Monoclinic Si4SSe7 from first principles

Si4SSe7 was derived from Ge4SSe7 (C2; itself made from GeSe2 by substitution) by replacing Ge by Si.

How was it computed?
The geometry is from r2SCAN (our DFT code, 500 eV cutoff) under symmetry constraints. Single-point runs followed with the hybrid HSE06@PBE (GPAW). Values from PBE (our DFT code) follow a separate relaxation.

Computing times, on virtual CPUs of a shared Intel Xeon (Granite Rapids) server
Method | k-points | One run
r2SCAN (our DFT code) | 5×5×3 | 3.3 min on 2 CPUs
r2SCAN (VASP) | 5×5×3 | not given
PBE (our DFT code) | 5×5×3 | 2.4 min on 2 CPUs
TPSS (VASP) | 5×5×3 | not given
HSE06@PBE (GPAW) | 3×3×2 | not given
One run is the wall time to compute the 12-atom cell from scratch, at fixed geometry with those k-points, plus any analysis of its bands, orbitals and charges, which differs between methods.

The HSE06@PBE k-mesh misses a band edge, which was reached by a step of 0.16 eV along the r2SCAN bands. The formation energy's elemental references include the S8 molecule. In r2SCAN, the conduction edge lies off the points of symmetry and was only roughly located, which at times puts the electron mass 10% or more off.

Where are the atoms?
The crystal is monoclinic (C2). Its primitive cell in POSCAR format:
Si4SSe7
1.0
2.2878 -4.8612 -2.9398
2.2878 -4.8612 2.9398
-10.8523 -0.0986 0
S Si Se
1 4 7
Direct
0.1077 0.8923 0.5
0.9986 0.3789 0.0632
0.6211 0.0014 0.9368
0.4941 0.8708 0.5601
0.1292 0.5059 0.4399
0.2901 0.2173 0.2513
0.7017 0.5758 0.3859
0.9252 0.8066 0.1136
0.582 0.418 0
0.7827 0.7099 0.7487
0.1934 0.0748 0.8864
0.4242 0.2983 0.6141

What is known of its stability?
At 0 K, the machine-learned potential SevenNet-l3i5 finds no imaginary vibration in a supercell of 48 atoms.

What does the calculation predict?
Property | r2SCAN | HSE06@PBE | PBE
Band gap (eV) | 2.87 | 3.44 | 2.45
Formation energy (eV/atom) | −0.537 | n/a | −0.450
Volume per atom (Å³) | 25.96 | n/a | 26.95
Harmonic-mean electron mass (m_e) | 0.512 | n/a | 0.554

In r2SCAN the gap is indirect; the valence edge is mainly Se p; the conduction edge is mainly Se p and Si s. Local-orbital LDA in the program CP2K disagrees on the volume per atom, giving 23.93 Å³.